Relaxed structures: LiTiP2O7

One point defect at a time was put into LiTiP2O7: O vacancy (site 6 of 7); Ti vacancy. The perfect cell has 44 atoms. Its lattice was held, and the atoms relaxed.

LiTiP2O7 (P21), spin-polarized, relaxed in r2SCAN+rVV10:
{"group": "P2_1", "cell": {"a": 4.883, "b": 8.15, "c": 6.991, "beta": 109.19}, "sites": [["Li", "2a", 0.1742, 0.0018, 0.1695], ["O", "2a", 0.0523, 0.5336, 0.3565], ["O", "2a", 0.1251, 0.1616, 0.3784], ["O", "2a", 0.2, 0.8272, 0.987], ["O", "2a", 0.2497, 0.5195, 0.0084], ["O", "2a", 0.3889, 0.1846, 0.0975], ["O", "2a", 0.3902, 0.923, 0.5798], ["O", "2a", 0.3981, 0.2066, 0.7403], ["P", "2a", 0.209, 0.0738, 0.5805], ["P", "2a", 0.4076, 0.6828, 0.0273], ["Ti", "2a", 0.2109, 0.3624, 0.2283]]}

LiTiP2O7 (P21), spin-polarized, relaxed in HSE06:
{"group": "P2_1", "cell": {"a": 4.924, "b": 8.26, "c": 6.987, "beta": 107.75}, "sites": [["Li", "2a", 0.1696, 0.0089, 0.1586], ["O", "2a", 0.0236, 0.5243, 0.3498], ["O", "2a", 0.1405, 0.1578, 0.3814], ["O", "2a", 0.1959, 0.8243, 0.9931], ["O", "2a", 0.2492, 0.5227, 0.0123], ["O", "2a", 0.3928, 0.1895, 0.0938], ["O", "2a", 0.4073, 0.2043, 0.7389], ["O", "2a", 0.4175, 0.9276, 0.5806], ["P", "2a", 0.2292, 0.0716, 0.5822], ["P", "2a", 0.404, 0.684, 0.032], ["Ti", "2a", 0.2042, 0.3621, 0.2265]]}

A neutral O vacancy (site 6 of 7) in LiTiP2O7 (P21), 44-atom cell, spin-polarized, relaxed in r2SCAN:
43
Lattice="2.6763 0 6.6544 0 8.2061 0 -7.157 0 6.62" pbc="T T T"
Li 0.472 4.089 1.19
Ti 0.51 7.085 1.533
O -0.64 0.27 2.238
P -2.038 0.602 2.734
O -2.923 7.579 2.747
O -0.05 5.694 2.935
O 0.693 3.538 3.937
O -2.038 1.318 4.071
P -0.12 4.814 4.177
O -1.58 4.463 4.485
O -4.63 5.785 4.919
Ti -2.725 2.997 5.118
Li -2.749 0.025 5.515
Li 2.215 0.032 5.532
O -3.95 1.527 5.96
O 0.965 1.509 6.005
P 0.688 5.504 6.269
O -1.251 2.663 6.549
P -4.215 5.59 6.455
O 1.625 6.696 6.459
O -6.156 2.657 6.569
O 1.469 4.219 6.626
O -3.494 4.254 6.58
O -5.947 0.152 6.681
O -1.06 0.161 6.665
O -3.289 6.765 6.721
P -5.216 1.487 6.805
P -0.327 1.488 6.81
O -0.578 5.631 7.141
O -5.499 5.611 7.287
Li -1.783 4.144 7.697
Ti -1.72 7.051 8.103
O -4.775 1.679 8.334
O 0.054 1.682 8.352
O -2.831 0.213 8.969
O -2.418 5.415 9.16
P -4.235 0.593 9.391
O -5.167 7.6 9.385
O -1.499 3.515 10.482
P -2.449 4.696 10.495
O -4.271 1.3 10.73
O -3.851 4.293 10.906
Ti -4.974 2.958 11.789

A neutral O vacancy (site 6 of 7) in LiTiP2O7 (P21), 44-atom cell, spin-polarized, relaxed in PBEsol:
43
Lattice="2.7004 0 6.6809 0 8.2039 0 -7.1432 0 6.6149" pbc="T T T"
Li 0.456 4.118 1.169
Ti 0.505 7.074 1.537
O -0.661 0.241 2.235
P -2.061 0.597 2.734
O -0.031 5.661 2.906
O -4.121 3.515 3.829
O 0.751 3.53 3.965
O -2.046 1.308 4.084
P -0.083 4.809 4.183
O -1.546 4.441 4.494
O -4.605 5.805 4.907
Ti -2.701 2.994 5.126
Li -2.724 0.044 5.551
Li 2.248 0.047 5.583
O -3.935 1.537 5.968
O 0.992 1.516 6.027
P 0.717 5.511 6.277
P -4.191 5.591 6.451
O 1.674 6.696 6.483
O -6.162 2.66 6.572
O -1.246 2.663 6.564
O -3.473 4.243 6.571
O 1.493 4.208 6.63
O -5.931 0.145 6.697
O -1.037 0.153 6.696
O -3.25 6.763 6.727
P -5.206 1.492 6.817
P -0.306 1.493 6.836
O -0.555 5.641 7.154
O -5.48 5.614 7.287
Li -1.767 4.162 7.682
Ti -1.704 7.047 8.116
O -4.769 1.702 8.354
O 0.071 1.704 8.385
O -2.836 0.189 8.974
O -2.372 5.406 9.168
P -4.24 0.591 9.403
O -5.192 7.602 9.396
O -0.266 7.576 9.42
P -2.388 4.692 10.517
O -4.258 1.297 10.755
O -3.791 4.269 10.932
Ti -4.931 2.958 11.807

A neutral O vacancy (site 6 of 7) in LiTiP2O7 (P21), 44-atom cell, spin-polarized, relaxed in r2SCAN+rVV10:
43
Lattice="2.61 0 6.5929 0 8.15 0 -7.1565 0 6.63" pbc="T T T"
Li 0.476 4.024 1.235
Ti 0.5 7.036 1.514
O -0.593 0.317 2.243
P -1.998 0.612 2.737
O -2.86 7.515 2.76
O -0.089 5.686 2.924
O 0.597 3.5 3.893
O -2.021 1.33 4.072
P -0.188 4.792 4.152
O -1.657 4.476 4.452
O -4.661 5.752 4.925
Ti -2.76 2.981 5.095
Li 2.154 0.005 5.442
Li -2.779 8.144 5.455
O -3.958 1.499 5.929
O 0.923 1.479 5.946
P 0.629 5.454 6.244
O 1.562 6.652 6.431
O -1.279 2.658 6.497
P -4.244 5.546 6.46
O -1.103 0.149 6.617
O -6.149 2.649 6.554
O -3.52 4.212 6.574
O 1.412 4.171 6.597
O -5.954 0.139 6.663
O -3.326 6.729 6.717
P -5.219 1.47 6.78
P -0.366 1.474 6.754
O -0.632 5.574 7.124
O -5.523 5.553 7.297
Li -1.822 4.086 7.701
Ti -1.752 7.004 8.07
O -4.777 1.671 8.308
O 0.008 1.68 8.295
O -2.819 0.24 8.961
O -2.507 5.397 9.106
P -4.233 0.593 9.369
O -5.148 7.532 9.365
O -1.628 3.477 10.414
P -2.559 4.674 10.437
O -4.292 1.306 10.704
O -3.97 4.299 10.84
Ti -5.043 2.936 11.745

A neutral O vacancy (site 6 of 7) in LiTiP2O7 (P21), 44-atom cell, spin-polarized, relaxed in HSE06:
43
Lattice="2.7249 0 6.6827 0 8.2602 0 -7.1223 0 6.5819" pbc="T T T"
Ti 0.523 7.133 1.551
O -0.678 0.225 2.232
P -2.064 0.593 2.725
O -0.014 5.716 2.942
O -4.085 3.562 3.805
O 0.789 3.586 3.945
O -2.048 1.305 4.061
P -0.056 4.835 4.18
O -1.498 4.443 4.497
O -4.582 5.813 4.889
Ti -2.682 3.011 5.117
Li -2.72 0.055 5.545
Li 2.245 0.054 5.583
O 0.99 1.542 6.028
O -3.932 1.557 5.957
P 0.74 5.548 6.253
P -4.164 5.631 6.421
O 1.675 6.736 6.434
O -6.142 2.661 6.565
O -1.231 2.664 6.581
O -3.45 4.296 6.554
O 1.52 4.268 6.619
O -5.916 0.167 6.675
O -1.021 0.175 6.685
O -3.232 6.797 6.689
P -5.193 1.502 6.803
P -0.294 1.502 6.837
O -0.524 5.686 7.122
O -5.446 5.668 7.251
Li -6.646 4.147 7.722
Li -1.728 4.2 7.661
Ti -1.678 7.094 8.098
O -4.744 1.682 8.327
O 0.1 1.68 8.372
O -2.826 0.181 8.943
O -2.323 5.434 9.162
P -4.211 0.593 9.378
O -0.246 7.645 9.413
O -5.163 7.674 9.378
P -2.333 4.717 10.496
O -4.225 1.298 10.716
O -3.718 4.281 10.914
Ti -4.889 2.976 11.776
